Relaxed structures: InTe

A second layer was laid on a sheet of InTe, in different stackings. The atoms and the in-plane lattice relaxed, and the threefold axis kept the layers from sliding.

A sheet of InTe, relaxed in LDA (VASP):
4
Lattice="4.2455 0 0 -2.1227 3.6767 0 0 0 18.5851" pbc="T T F"
Te 0 2.451 6.543
In 2.123 1.226 7.925
In 2.123 1.226 10.66
Te 0 2.451 12.042

A sheet of InTe, two layers, parallel, Te over In, relaxed in LDA (VASP):
8
Lattice="4.2573 0 0 -2.1287 3.6869 0 0 0 27.1878" pbc="T T F"
Te 0 0 6.565
In 0 2.458 7.939
In 0 2.458 10.677
Te 0 0 12.062
Te 0 2.458 15.129
In 2.129 1.229 16.509
In 2.129 1.229 19.247
Te 0 2.458 20.622

A sheet of InTe, two layers, parallel, Te over Te, relaxed in LDA (VASP):
8
Lattice="4.2462 0 0 -2.1231 3.6773 0 0 0 27.8878" pbc="T T F"
Te 0 0 6.404
In 0 2.452 7.785
In 0 2.452 10.521
Te 0 0 11.907
Te 0 0 15.98
In 0 2.452 17.367
In 0 2.452 20.103
Te 0 0 21.484

A sheet of InTe, two layers, turned 180°, Te over In, relaxed in LDA (VASP):
8
Lattice="4.2521 0 0 -2.126 3.6824 0 0 0 27.1878" pbc="T T F"
Te 0 0 6.515
In 0 2.455 7.893
In 0 2.455 10.631
Te 0 0 12.017
Te 0 2.455 15.17
In 0 0 16.557
In 0 0 19.295
Te 0 2.455 20.673

A sheet of InTe, two layers, turned 180°, Te over Te, relaxed in LDA (VASP):
8
Lattice="4.2453 0 0 -2.1227 3.6765 0 0 0 27.8878" pbc="T T F"
Te 0 0 6.404
In 0 2.451 7.786
In 0 2.451 10.522
Te 0 0 11.908
Te 0 0 15.98
In 2.123 1.226 17.366
In 2.123 1.226 20.102
Te 0 0 21.483
